Relaxed structures: KSnI2Br

Hydrostatic pressure was applied to KSnI2Br. The atoms and the lattice relaxed at each pressure.

KSnI2Br (Amm2), unstable to distortion according to a learned potential, relaxed in r2SCAN (VASP):
{"group": "Amm2", "cell": {"a": 5.975, "b": 12.559, "c": 12.333}, "sites": [["Br", "2a", 0, 0, 0.257], ["Br", "2b", 0.5, 0, 0.4692], ["I", "2a", 0, 0, 0.7467], ["I", "2b", 0.5, 0, 0.0472], ["I", "4d", 0, 0.2489, 0.4748], ["K", "4e", 0.5, 0.1873, 0.2803], ["Sn", "2a", 0, 0, 0.4841], ["Sn", "2a", 0, 0, 0.9856]]}

KSnI2Br (Amm2), unstable to distortion according to a learned potential, relaxed in PBEsol (VASP):
{"group": "Amm2", "cell": {"a": 5.93, "b": 12.359, "c": 12.04}, "sites": [["Br", "2a", 0, 0, 0.2484], ["Br", "2b", 0.5, 0, 0.4742], ["I", "2a", 0, 0, 0.743], ["I", "2b", 0.5, 0, 0.048], ["I", "4d", 0, 0.2492, 0.4691], ["K", "4e", 0.5, 0.1874, 0.2825], ["Sn", "2a", 0, 0, 0.4893], ["Sn", "2a", 0, 0, 0.9938]]}

KSnI2Br (Amm2), at 1.5 GPa, relaxed in r2SCAN (VASP):
{"group": "Amm2", "cell": {"a": 5.851, "b": 12.204, "c": 11.857}, "sites": [["Br", "2a", 0, 0, 0.2476], ["Br", "2b", 0.5, 0, 0.4701], ["I", "2a", 0, 0, 0.7432], ["I", "2b", 0.5, 0, 0.0449], ["I", "4d", 0, 0.2495, 0.4794], ["K", "4e", 0.5, 0.1993, 0.2761], ["Sn", "2a", 0, 0, 0.4879], ["Sn", "2a", 0, 0, 0.9953]]}

KSnI2Br (Amm2), at 1.5 GPa, relaxed in PBEsol (VASP):
{"group": "Amm2", "cell": {"a": 5.79, "b": 12.04, "c": 11.746}, "sites": [["Br", "2a", 0, 0, 0.2466], ["Br", "2b", 0.5, 0, 0.4739], ["I", "2a", 0, 0, 0.7427], ["I", "2b", 0.5, 0, 0.0491], ["I", "4d", 0, 0.2497, 0.4715], ["K", "4e", 0.5, 0.198, 0.2792], ["Sn", "2a", 0, 0, 0.4895], ["Sn", "2a", 0, 0, 0.9968]]}

KSnI2Br (Amm2), at 3 GPa, relaxed in r2SCAN (VASP):
{"group": "Amm2", "cell": {"a": 5.733, "b": 11.971, "c": 11.583}, "sites": [["Br", "2a", 0, 0, 0.2466], ["Br", "2b", 0.5, 0, 0.469], ["I", "2a", 0, 0, 0.7434], ["I", "2b", 0.5, 0, 0.0426], ["I", "4d", 0, 0.2497, 0.4854], ["K", "4e", 0.5, 0.2099, 0.2718], ["Sn", "2a", 0, 0, 0.4871], ["Sn", "2a", 0, 0, 0.997]]}

KSnI2Br (Amm2), at 3 GPa, relaxed in PBEsol (VASP):
{"group": "Amm2", "cell": {"a": 5.671, "b": 11.828, "c": 11.493}, "sites": [["Br", "2a", 0, 0, 0.2459], ["Br", "2b", 0.5, 0, 0.4726], ["I", "2a", 0, 0, 0.7425], ["I", "2b", 0.5, 0, 0.0482], ["I", "4d", 0, 0.2498, 0.4782], ["K", "4e", 0.5, 0.2083, 0.2749], ["Sn", "2a", 0, 0, 0.4877], ["Sn", "2a", 0, 0, 0.9968]]}

KSnI2Br (Amm2), at 6 GPa, relaxed in r2SCAN (VASP):
{"group": "Amm2", "cell": {"a": 5.567, "b": 11.626, "c": 11.264}, "sites": [["Br", "2a", 0, 0, 0.2466], ["Br", "2b", 0.5, 0, 0.4693], ["I", "2a", 0, 0, 0.7437], ["I", "2b", 0.5, 0, 0.0462], ["I", "4d", 0, 0.2498, 0.4887], ["K", "4e", 0.5, 0.2261, 0.2661], ["Sn", "2a", 0, 0, 0.4862], ["Sn", "2a", 0, 0, 0.9983]]}

KSnI2Br (Amm2), at 6 GPa, relaxed in PBEsol (VASP):
{"group": "Amm2", "cell": {"a": 5.506, "b": 11.487, "c": 11.187}, "sites": [["Br", "2a", 0, 0, 0.2468], ["Br", "2b", 0.5, 0, 0.4737], ["I", "2a", 0, 0, 0.7432], ["I", "2b", 0.5, 0, 0.0534], ["I", "4d", 0, 0.25, 0.4808], ["K", "4e", 0.5, 0.2258, 0.2679], ["Sn", "2a", 0, 0, 0.4871], ["Sn", "2a", 0, 0, 0.9984]]}
